Relaxed structures: Ni3Co

In Ni3Co, a fraction x of the Ni atoms was replaced by Cu. Every composition used one cell of 8 atoms with 6 of these sites, and the atoms and the lattice relaxed.

CuNi2Co (P4/mmm), spin-polarized, relaxed in r2SCAN:
{"group": "P4/mmm", "cell": {"a": 3.629, "c": 3.321}, "sites": [["Co", "1a", 0, 0, 0], ["Cu", "1c", 0.5, 0.5, 0], ["Ni", "2e", 0, 0.5, 0.5]]}

CuNi2Co (P4/mmm), spin-polarized, relaxed in PBEsol:
{"group": "P4/mmm", "cell": {"a": 3.518, "c": 3.437}, "sites": [["Co", "1a", 0, 0, 0], ["Cu", "1c", 0.5, 0.5, 0], ["Ni", "2e", 0, 0.5, 0.5]]}

Cu2NiCo (P4/mmm), spin-polarized, relaxed in PBEsol:
{"group": "P4/mmm", "cell": {"a": 3.483, "c": 3.588}, "sites": [["Co", "1a", 0, 0, 0], ["Cu", "2e", 0, 0.5, 0.5], ["Ni", "1c", 0.5, 0.5, 0]]}

Cu2NiCo (P4/mmm), spin-polarized, relaxed in HSE06:
{"group": "P4/mmm", "cell": {"a": 3.508, "c": 3.919}, "sites": [["Co", "1a", 0, 0, 0], ["Cu", "2e", 0, 0.5, 0.5], ["Ni", "1c", 0.5, 0.5, 0]]}

Cu5NiCo2 (I4/mmm), spin-polarized, relaxed in PBEsol:
{"group": "I4/mmm", "cell": {"a": 4.969, "c": 7.126}, "sites": [["Co", "4c", 0, 0.5, 0], ["Cu", "2b", 0, 0, 0.5], ["Cu", "8f", 0.25, 0.25, 0.25], ["Ni", "2a", 0, 0, 0]]}
